Relaxed structures: HfCrSb2

Biaxial strain was applied to HfCrSb2 in the (0001) plane. Positive strain is tensile. The atoms and the rest of the lattice relaxed, so that the only stress is the imposed one.

HfCrSb2 (P-3m1), spin-polarized, relaxed in PBEsol (VASP):
{"group": "P-3m1", "cell": {"a": 3.993, "c": 6.264}, "sites": [["Cr", "1b", 0, 0, 0.5], ["Hf", "1a", 0, 0, 0], ["Sb", "2d", "1/3", "2/3", 0.2798]]}

HfCrSb2 (P-3m1), spin-polarized, relaxed in LDA (SIESTA):
{"group": "P-3m1", "cell": {"a": 3.971, "c": 6.197}, "sites": [["Cr", "1b", 0, 0, 0.5], ["Hf", "1a", 0, 0, 0], ["Sb", "2d", "1/3", "2/3", 0.2775]]}

HfCrSb2 (P-3m1), -1% biaxial strain in the (0001) plane, spin-polarized, relaxed in PBEsol (VASP):
{"group": "P-3m1", "cell": {"a": 3.953, "c": 6.347}, "sites": [["Cr", "1b", 0, 0, 0.5], ["Hf", "1a", 0, 0, 0], ["Sb", "2d", "1/3", "2/3", 0.2792]]}

HfCrSb2 (P-3m1), -1% biaxial strain in the (0001) plane, spin-polarized, relaxed in LDA (SIESTA):
{"group": "P-3m1", "cell": {"a": 3.932, "c": 6.287}, "sites": [["Cr", "1b", 0, 0, 0.5], ["Hf", "1a", 0, 0, 0], ["Sb", "2d", "1/3", "2/3", 0.2769]]}

HfCrSb2 (P-3m1), +1% biaxial strain in the (0001) plane, spin-polarized, relaxed in PBEsol (VASP):
{"group": "P-3m1", "cell": {"a": 4.033, "c": 6.181}, "sites": [["Cr", "1b", 0, 0, 0.5], ["Hf", "1a", 0, 0, 0], ["Sb", "2d", "1/3", "2/3", 0.2802]]}

HfCrSb2 (P-3m1), +1% biaxial strain in the (0001) plane, spin-polarized, relaxed in LDA (SIESTA):
{"group": "P-3m1", "cell": {"a": 4.011, "c": 6.106}, "sites": [["Cr", "1b", 0, 0, 0.5], ["Hf", "1a", 0, 0, 0], ["Sb", "2d", "1/3", "2/3", 0.2781]]}

HfCrSb2 (P-3m1), +2% biaxial strain in the (0001) plane, spin-polarized, relaxed in PBEsol (VASP):
{"group": "P-3m1", "cell": {"a": 4.073, "c": 6.095}, "sites": [["Cr", "1b", 0, 0, 0.5], ["Hf", "1a", 0, 0, 0], ["Sb", "2d", "1/3", "2/3", 0.2807]]}

HfCrSb2 (P-3m1), +2% biaxial strain in the (0001) plane, spin-polarized, relaxed in LDA (SIESTA):
{"group": "P-3m1", "cell": {"a": 4.051, "c": 6.009}, "sites": [["Cr", "1b", 0, 0, 0.5], ["Hf", "1a", 0, 0, 0], ["Sb", "2d", "1/3", "2/3", 0.2786]]}

HfCrSb2 (P-3m1), +2% biaxial strain in the (0001) plane, other dimensions held, spin-polarized, relaxed in PBEsol (VASP):
{"group": "P-3m1", "cell": {"a": 4.073, "c": 6.264}, "sites": [["Cr", "1b", 0, 0, 0.5], ["Hf", "1a", 0, 0, 0], ["Sb", "2d", "1/3", "2/3", 0.2789]]}

HfCrSb2 (P-3m1), +2% biaxial strain in the (0001) plane, other dimensions held, spin-polarized, relaxed in LDA (SIESTA):
{"group": "P-3m1", "cell": {"a": 4.051, "c": 6.197}, "sites": [["Cr", "1b", 0, 0, 0.5], ["Hf", "1a", 0, 0, 0], ["Sb", "2d", "1/3", "2/3", 0.2768]]}
